Computed properties of SrCd2N2 (P-3m1)

This crystal was built from SrCa2N2 (P-3m1) by replacing Ca by Cd.

Method
We optimised the atoms and lattice with plane-wave r2SCAN in our DFT code, keeping the symmetry. We then ran the hybrid HSE06 (our DFT code) and RPA@r2SCAN (VASP) on the result. For comparison we relaxed it with PBEsol (VASP).

Computing times, on virtual CPUs of a shared AMD EPYC server
Method | k-points | One run
r2SCAN (our DFT code) | 8×8×4 | 24 s on 1 CPU
r2SCAN (VASP) | 8×8×4 | not given
PBEsol (VASP) | 8×8×4 | not given
HLE17 (VASP) | 8×8×4 | not given
r2SCAN+rVV10 (VASP) | 8×8×4 | not given
TPSSh (VASP) | 4×4×2 | not given
HSE06 (our DFT code) | 4×4×2 | 20 s on 1 CPU
RPA@r2SCAN (VASP) | n/a | not given
One run is the wall time to compute the 5-atom cell from scratch, at fixed geometry with those k-points, plus any analysis of its bands, orbitals and charges, which differs between methods. The RPA's time for a cell covers about twenty starts of its program, on the primitive cell and several k-meshes, which count as one run.

The RPA's numerical error is about 5 meV per atom in a crystal with a clear gap and 15 in one without, or at times three times that, so it doesn't resolve smaller differences. A review of the runs doubts the band gap from TPSSh (VASP), as the k-mesh, or the interpolation on it, may be too coarse. A review of the runs doubts the band gap from TPSSh (VASP), as the run may have ended in a false, metastable or unconverged electronic or spin state.

Structure
The crystal is trigonal (P-3m1). Its primitive cell in extended XYZ format, in Å:
5
Lattice="3.7935 0 0 -1.8967 3.2852 0 0 0 6.6274" pbc="T T T"
N 0 2.19 5.005
N 1.897 1.095 1.623
Cd 0 2.19 2.371
Cd 1.897 1.095 4.257
Sr 0 0 0

Sr has 6 N at 2.73 Å; Cd has 4 N at 2.31 to 2.63 Å.

Properties
Band gap (eV): r2SCAN gives 0.00, HSE06 gives 0.48, PBEsol gives 0.00
Formation energy (eV/atom): r2SCAN gives −0.122, PBEsol gives −0.082, RPA@r2SCAN gives −0.091
Volume per atom (Å³): r2SCAN gives 16.52, PBEsol gives 16.28
Bulk modulus (GPa): PBEsol gives 99
Shear modulus (GPa): PBEsol gives 54
Debye temperature from elasticity (K): PBEsol gives 365
Highest TO phonon at Γ (cm⁻¹): PBEsol gives 357

It has no band gap in r2SCAN. The machine-learned potential SevenNet-0 disagrees on the shear modulus, giving 36 GPa.

Stability
At 0 K, PBEsol finds no imaginary vibration at the zone centre.